Computed properties of LiFe2Tl (P63/mmc)

This crystal was derived from LiCo2Tl (P63/mmc; itself made from LiCu2Sn by substitution) by replacing Co by Fe.

PBEsol: plane-wave DFT (VASP), gave the structure
SevenNet-l3i5: machine-learned potential, relaxed for itself

Computing times, on virtual CPUs of a shared server
Method | k-points | One run
PBEsol (VASP) | 11×11×5 | 2.9 min on 2 CPUs
SevenNet-l3i5 | n/a | under 1 s on 1 CPU
One run is the wall time to compute the 8-atom cell from scratch, at fixed geometry with those k-points, plus any analysis of its bands, orbitals and charges, which differs between methods.

A machine-learned potential finds that this structure, once disturbed, distorts and gains at least 69 meV per atom. The density of states is a broadened average over interpolated bands, and can be 20% or more from the value at the Fermi level itself. Bulk LiFe2Tl was computed with parallel spins. At its relaxed geometry under PBEsol, the lower of two antiparallel starts ends about 20 meV per magnetic atom higher, and no other order was tried.

Formation energy (eV/atom): PBEsol gives 0.434, SevenNet-l3i5 gives 0.373
Spin moment per atom (μB): PBEsol gives 1.17
Volume per atom (Å³): PBEsol gives 14.90, SevenNet-l3i5 gives 15.09
Density of states at E_F (states/eV per atom): PBEsol gives 0.86

It has no band gap in PBEsol, and the states at the Fermi level are mainly Fe d.

At 0 K, SevenNet-l3i5 finds it unstable against strain. In PBEsol it is unstable against its elements.

The crystal is hexagonal (P63/mmc). Its primitive cell in POSCAR format:
LiFe2Tl
1.0
4.2164 0 0
-2.1082 3.6515 0
0 0 7.7411
Li Fe Tl
2 4 2
Direct
0 0 0.5
0 0 0
0.6667 0.3333 0.4138
0.3333 0.6667 0.9138
0.6667 0.3333 0.0862
0.3333 0.6667 0.5862
0.6667 0.3333 0.75
0.3333 0.6667 0.25